Relaxed structures: NbAs2

In NbAs2, every Nb atom was replaced by Mo, Ta or W. Each began in the structure of NbAs2, and the atoms and the lattice relaxed within its symmetry.

MoAs2 (C2/m), relaxed in PBE (VASP):
{"group": "C2/m", "cell": {"a": 9.149, "b": 3.33, "c": 7.769, "beta": 119.19}, "sites": [["As", "4i", 0.0974, 0.5, 0.8935], ["As", "4i", 0.1465, 0, 0.5326], ["Mo", "4i", 0.1532, 0, 0.2012]]}

MoAs2 (C2/m), held on the lattice of NbAs2, relaxed in PBE (VASP):
{"group": "C2/m", "cell": {"a": 9.436, "b": 3.413, "c": 7.864, "beta": 119.45}, "sites": [["As", "4i", 0.0962, 0.5, 0.8964], ["As", "4i", 0.1489, 0, 0.5344], ["Mo", "4i", 0.1512, 0, 0.2004]]}
